Orthorhombic Cr4Mn19B2C4 from first principles

The starting structure is that of Mn23B2C4 (Imm2), with the Mn on one of its sites replaced by Cr.

VASP relaxed the atoms and the lattice in PBE, with PBE PAW potentials (B, C, Cr_pv, Mn_pv), a 520 eV cutoff, Gaussian smearing of 0.1 eV and 5×5×5 k-points along the computed cell's own vectors. The spins are collinear and spin–orbit coupling is left out, so no moment has an orbital part. An atom's moment is the part within a sphere round it, so the atoms' moments needn't add up to the cell's. In a test, such moments on V to Ni lay typically 0.2 to 0.4 μB from measured ordered moments.

Computing times, on virtual CPUs of a shared server
Method | k-points | Work | Runs | Total CPU time
PBE (VASP) | 5×5×5 | 1 cell of 29 atoms, relaxed | 2 | 15 h
A total includes any relaxation, mostly from another method's geometry, and further runs for band edges, spin states, other properties or references, whose cells and meshes can differ.

The PBE formation energy is against the pure elements, each relaxed by the same method, and has no fitted corrections. In a test on known compounds, such values lay typically 0.05 eV per atom from measured enthalpies, and over 0.18 in one case of ten. It doesn't show whether the crystal is stable against other compounds.

The crystal is orthorhombic, Imm2 (No. 44), with a = 7.374 Å, b = 10.503 Å, c = 7.367 Å. These and the sites are of the conventional cell, and the computed one has 29 atoms.

Element | Site | Position | Spin moment in PBE (μB)
B | 4c | 0.2711, 0, 0.2665 | −0.06
C | 4d | 0, 0.2819, 0.0005 | −0.03
C | 4c | 0.2780, 0, 0.7180 | −0.03
Cr | 8e | 0.3292, 0.3320, 0.3354 | −0.43
Mn | 8e | 0.1658, 0.1753, 0.1716 | 0.75
Mn | 2a | 0, 0, 0.3480 | 0.55
Mn | 2a | 0, 0, 0.6655 | 0.73
Mn | 4c | 0.3415, 0, 0.9915 | 0.55
Mn | 4d | 0, 0.3800, 0.7614 | 1.28
Mn | 4d | 0, 0.3833, 0.2349 | 0.91
Mn | 8e | 0.2632, 0.1176, 0.4996 | 1.08
Mn | 2a | 0, 0, 0.0187 | 1.97
Mn | 4d | 0, 0.2486, 0.4977 | −2.24

Net spin moment of the 29-atom cell: PBE gives 9.76 μB
Formation energy: PBE gives −0.134 eV/atom
Volume: PBE gives 9.84 Å³ per atom

In PBE the state given has antiparallel spins that don't cancel, and no gap or one of under 0.1 eV. Its spins started with sizes of 3 μB on Cr and 4 μB on Mn. The crystal was relaxed from a start with parallel spins. No other order was tried, so the true one is left open. The relaxation kept the symmetry of the atoms and their starting spins. Any distortions of under 0.02 Å were then averaged out.